Relaxed structures: Mg4TeSe3

One point defect at a time was put into Mg4TeSe3: Mg vacancy; Mg interstitial. The perfect cell has 32 atoms. Its lattice was held, and the atoms relaxed.

A neutral Mg vacancy in Mg4TeSe3 (P-43m), 32-atom cell, spin-polarized, relaxed in r2SCAN (VASP):
{"group": "R3m", "cell": {"a": 17.164, "c": 10.511}, "sites": [["Mg", "9b", 0.0785, 0.1571, 0.675], ["Mg", "9b", 0.1681, 0.3362, 0.3246], ["Mg", "9b", 0.1708, 0.0854, 0.3284], ["Mg", "18c", 0.0082, 0.2543, 0.0069], ["Se", "9b", 0.0853, 0.1705, 0.9204], ["Se", "9b", 0.1639, 0.082, 0.5777], ["Se", "18c", 0.0016, 0.2507, 0.2531], ["Te", "3a", 0, 0, 0.209], ["Te", "9b", 0.0003, 0.5001, 0.2543]]}

A neutral Mg vacancy in Mg4TeSe3 (P-43m), 32-atom cell, spin-polarized, relaxed in PBEsol (VASP):
{"group": "R3m", "cell": {"a": 17.143, "c": 10.498}, "sites": [["Mg", "9b", 0.0783, 0.1566, 0.6776], ["Mg", "9b", 0.167, 0.0835, 0.3261], ["Mg", "9b", 0.1685, 0.337, 0.3254], ["Mg", "18c", 0.0091, 0.2542, 0.007], ["Se", "9b", 0.0829, 0.1657, 0.9247], ["Se", "9b", 0.1631, 0.0815, 0.5766], ["Se", "18c", 0.0017, 0.2501, 0.2537], ["Te", "3a", 0, 0, 0.1876], ["Te", "9b", 0.0004, 0.5002, 0.256]]}

A neutral Mg interstitial in Mg4TeSe3 (P-43m), 32-atom cell, relaxed in r2SCAN (VASP):
{"group": "R3m", "cell": {"a": 17.164, "c": 10.511}, "sites": [["Mg", "3a", 0, 0, 0.0208], ["Mg", "3a", 0, 0, 0.4181], ["Mg", "9b", 0.0049, 0.5025, 0.4982], ["Mg", "9b", 0.0739, 0.1479, 0.2038], ["Mg", "9b", 0.1814, 0.0907, 0.8306], ["Mg", "18c", 0.0032, 0.2546, 0.5125], ["Se", "9b", 0.0868, 0.1736, 0.4438], ["Se", "9b", 0.1723, 0.0862, 0.0779], ["Se", "18c", 0.0009, 0.2528, 0.7559], ["Te", "3a", 0, 0, 0.7563], ["Te", "9b", 0.0095, 0.5047, 0.7605]]}

A neutral Mg interstitial in Mg4TeSe3 (P-43m), 32-atom cell, relaxed in PBEsol (VASP):
{"group": "R3m", "cell": {"a": 17.143, "c": 10.498}, "sites": [["Mg", "3a", 0, 0, 0.0153], ["Mg", "3a", 0, 0, 0.4252], ["Mg", "9b", 0.0049, 0.5024, 0.4981], ["Mg", "9b", 0.0732, 0.1465, 0.205], ["Mg", "9b", 0.1816, 0.0908, 0.83], ["Mg", "18c", 0.0026, 0.2546, 0.5122], ["Se", "9b", 0.0869, 0.1739, 0.4453], ["Se", "9b", 0.1716, 0.0858, 0.0781], ["Se", "18c", 0.001, 0.2531, 0.7556], ["Te", "3a", 0, 0, 0.751], ["Te", "9b", 0.0112, 0.5056, 0.7606]]}
